Computed properties of SiSb4Te7 (P-3m1)

The starting structure is a calculated one from the Alexandria database (agm002188200).

Method
The geometry is from r2SCAN+rVV10 (VASP, 450 eV cutoff) under symmetry constraints. Single-point runs followed with the hybrid HSE06 (VASP) and the hybrid HSE12s (VASP). Values from rev-vdW-DF2 (VASP) follow a separate relaxation.

Computing times, on virtual CPUs of a shared AMD EPYC server
Method | k-points | One run
r2SCAN+rVV10 (VASP) | 7×7×1 | 4.6 min on 2 CPUs
rev-vdW-DF2 (VASP) | 7×7×1 | 3 min on 1 CPU
r2SCAN (VASP) | 7×7×1 | 14 min on 1 CPU
HSE12s (VASP) | 4×4×1 | 6 min on 2 CPUs
HSE06 (VASP) | 4×4×1 | 5 min on 2 CPUs
One run is the wall time to compute the 12-atom cell from scratch, at fixed geometry with those k-points, plus any analysis of its bands, orbitals and charges, which differs between methods.

Spin-orbit coupling is left out of the properties listed below, though the crystal holds Sb and Te. HSE12s is a refit of the screened hybrid HSE06, with more exact exchange of half the range.

Structure
{"space_group": "P-3m1 (No. 164)", "abc_angstrom": [4.251, 4.251, 24.092], "angles": [90, 90, 120], "sites": [["Si", "1a", 0, 0, 0], ["Sb", "2d", 0.3333, 0.6667, 0.1502], ["Sb", "2d", 0.3333, 0.6667, 0.4173], ["Te", "1b", 0, 0, 0.5], ["Te", "2c", 0, 0, 0.2216], ["Te", "2d", 0.6667, 0.3333, 0.3459], ["Te", "2d", 0.6667, 0.3333, 0.0661]]}

Si has 6 Te at 2.93 Å; Sb has 6 Te at 3.00 to 3.18 Å.

Properties
Property | Method and value
Band gap (eV) | r2SCAN+rVV10 gives 0.26, HSE06 gives 0.46, rev-vdW-DF2 gives 0.07, HSE12s gives 0.43
Formation energy (eV/atom) | r2SCAN+rVV10 gives −0.068, rev-vdW-DF2 gives −0.076
Volume per atom (Å³) | r2SCAN+rVV10 gives 31.42, rev-vdW-DF2 gives 31.21

The r2SCAN+rVV10 gap is so narrow that the bands may be crossed or inverted. LMBJ in the program VASP has no result, as it failed a test of convergence.